Relaxed structures: BaSiSe3

In BaSiSe3, a fraction x of the Si atoms was replaced by Ge. Every composition used one cell of 10 atoms with 2 of these sites, and the atoms and the lattice relaxed.

BaSiSe3 (C2/m), relaxed in HISS (our DFT code):
{"group": "C2/m", "cell": {"a": 11.501, "b": 9.404, "c": 5.364, "beta": 93.78}, "sites": [["Ba", "4i", 0.1835, 0, 0.755], ["Se", "4i", 0.1024, 0.5, 0.7831], ["Se", "8j", 0.1249, 0.2091, 0.2368], ["Si", "4g", 0, 0.3365, 0]]}

Ba2SiGeSe6 (C2), unstable to distortion according to a learned potential, relaxed in PBEsol (our DFT code):
{"group": "C2", "cell": {"a": 11.256, "b": 9.47, "c": 5.287, "beta": 92.71}, "sites": [["Ba", "4c", 0.182, 0.9967, 0.7575], ["Ge", "2a", 0, 0.3334, 0], ["Se", "4c", 0.11, 0.5062, 0.7729], ["Se", "4c", 0.1259, 0.7936, 0.2442], ["Se", "4c", 0.1346, 0.2036, 0.2473], ["Si", "2a", 0, 0.6665, 0]]}

Ba2SiGeSe6 (C2), unstable to distortion according to a learned potential, relaxed in r2SCAN (our DFT code):
{"group": "C2", "cell": {"a": 11.617, "b": 9.572, "c": 5.349, "beta": 93.04}, "sites": [["Ba", "4c", 0.1856, 0.9969, 0.7562], ["Ge", "2a", 0, 0.334, 0], ["Se", "4c", 0.1054, 0.5058, 0.7774], ["Se", "4c", 0.1232, 0.7915, 0.239], ["Se", "4c", 0.1308, 0.2058, 0.2429], ["Si", "2a", 0, 0.666, 0]]}

Ba2SiGeSe6 (C2), unstable to distortion according to a learned potential, relaxed in LDA (GPAW):
{"group": "C2", "cell": {"a": 11.042, "b": 9.422, "c": 5.215, "beta": 91.99}, "sites": [["Ba", "4c", 0.1807, 0.997, 0.7544], ["Ge", "2a", 0, 0.3333, 0], ["Se", "4c", 0.1123, 0.506, 0.7696], ["Se", "4c", 0.1261, 0.7939, 0.2462], ["Se", "4c", 0.1345, 0.2032, 0.2495], ["Si", "2a", 0, 0.6666, 0]]}

Ba2SiGeSe6 (C2), unstable to distortion according to a learned potential, relaxed in TM (VASP):
{"group": "C2", "cell": {"a": 11.22, "b": 9.501, "c": 5.337, "beta": 92.16}, "sites": [["Ba", "4c", 0.18, 0.9976, 0.7562], ["Ge", "2a", 0, 0.3339, 0], ["Se", "4c", 0.1101, 0.5057, 0.7736], ["Se", "4c", 0.1236, 0.7928, 0.2426], ["Se", "4c", 0.1311, 0.2045, 0.2479], ["Si", "2a", 0, 0.665, 0]]}

Ba2SiGeSe6 (C2), unstable to distortion according to a learned potential, relaxed in HISS (our DFT code):
{"group": "C2", "cell": {"a": 11.708, "b": 9.516, "c": 5.302, "beta": 93.51}, "sites": [["Ba", "4c", 0.1885, 0.9971, 0.7555], ["Ge", "2a", 0, 0.3342, 0], ["Se", "4c", 0.1025, 0.5055, 0.7779], ["Se", "4c", 0.1241, 0.7904, 0.2372], ["Se", "4c", 0.1315, 0.2071, 0.241], ["Si", "2a", 0, 0.6658, 0]]}
